Relaxed structures: Sc6Sn2S

In Sc6Sn2S, a fraction x of the Sn atoms was replaced by Pb. Every composition used one cell of 9 atoms with 2 of these sites, and the atoms and the lattice relaxed.

Sc6Sn2S (P-3m1), relaxed in SOGGA (VASP):
{"group": "P-3m1", "cell": {"a": 6.464, "c": 5.241}, "sites": [["S", "1a", 0, 0, 0], ["Sc", "6i", 0.1775, 0.355, 0.2624], ["Sn", "2d", "1/3", "2/3", 0.7587]]}

Sc6SnPbS (P3m1), relaxed in PBEsol (VASP):
{"group": "P3m1", "cell": {"a": 6.489, "c": 5.297}, "sites": [["Pb", "1b", "1/3", "2/3", 0.7592], ["S", "1a", 0, 0, 0.9981], ["Sc", "3d", 0.1763, 0.3527, 0.2633], ["Sc", "3d", 0.3554, 0.1777, 0.7368], ["Sn", "1c", "2/3", "1/3", 0.2423]]}

Sc6SnPbS (P3m1), relaxed in SOGGA (VASP):
{"group": "P3m1", "cell": {"a": 6.482, "c": 5.279}, "sites": [["Pb", "1b", "1/3", "2/3", 0.7594], ["S", "1a", 0, 0, 0.9981], ["Sc", "3d", 0.1762, 0.3524, 0.2626], ["Sc", "3d", 0.3551, 0.1776, 0.7375], ["Sn", "1c", "2/3", "1/3", 0.2419]]}

Sc6Pb2S (P-3m1), relaxed in PBEsol (VASP):
{"group": "P-3m1", "cell": {"a": 6.506, "c": 5.342}, "sites": [["Pb", "2d", "1/3", "2/3", 0.7589], ["S", "1a", 0, 0, 0], ["Sc", "6i", 0.1764, 0.3527, 0.2636]]}

Sc6Pb2S (P-3m1), relaxed in SOGGA (VASP):
{"group": "P-3m1", "cell": {"a": 6.499, "c": 5.322}, "sites": [["Pb", "2d", "1/3", "2/3", 0.7592], ["S", "1a", 0, 0, 0], ["Sc", "6i", 0.1762, 0.3525, 0.2628]]}
